Relaxed structures: Sr3Mn2FeO9

In Sr3Mn2FeO9, every Sr atom was replaced by Ca or Ba. Each began in the structure of Sr3Mn2FeO9, and the atoms and the lattice relaxed within its symmetry.

Sr3Mn2FeO9 (P3m1), spin-polarized, relaxed in r2SCAN (VASP):
{"group": "P3m1", "cell": {"a": 5.397, "c": 6.604}, "sites": [["Fe", "1a", 0, 0, 0.4984], ["Mn", "1b", "1/3", "2/3", 0.8349], ["Mn", "1c", "2/3", "1/3", 0.1654], ["O", "3d", 0.167, 0.3341, 0.6675], ["O", "3d", 0.3358, 0.1679, 0.3319], ["O", "3d", 0.5009, 0.0019, 0.0011], ["Sr", "1a", 0, 0, 0.9997], ["Sr", "1b", "1/3", "2/3", 0.3334], ["Sr", "1c", "2/3", "1/3", 0.6664]]}

Ca3Mn2FeO9 (P3m1), spin-polarized, unstable to distortion according to a learned potential, relaxed in r2SCAN (VASP):
{"group": "P3m1", "cell": {"a": 5.296, "c": 6.48}, "sites": [["Ca", "1a", 0, 0, 0.9983], ["Ca", "1b", "1/3", "2/3", 0.3337], ["Ca", "1c", "2/3", "1/3", 0.6666], ["Fe", "1a", 0, 0, 0.498], ["Mn", "1b", "1/3", "2/3", 0.8353], ["Mn", "1c", "2/3", "1/3", 0.1652], ["O", "3d", 0.1667, 0.3334, 0.6673], ["O", "3d", 0.3355, 0.1677, 0.3326], ["O", "3d", 0.5008, 0.0016, 0.0011]]}

Ca3Mn2FeO9 (P3m1), held on the lattice of Sr3Mn2FeO9, spin-polarized, relaxed in PBEsol (GPAW):
{"group": "P3m1", "cell": {"a": 5.372, "c": 6.572}, "sites": [["Ca", "1a", 0, 0, 0.9795], ["Ca", "1b", "1/3", "2/3", 0.3201], ["Ca", "1c", "2/3", "1/3", 0.6567], ["Fe", "1a", 0, 0, 0.4924], ["Mn", "1b", "1/3", "2/3", 0.8316], ["Mn", "1c", "2/3", "1/3", 0.1634], ["O", "3d", 0.1653, 0.3305, 0.6738], ["O", "3d", 0.3392, 0.1696, 0.3383], ["O", "3d", 0.5, 0.0001, 0.0067]]}
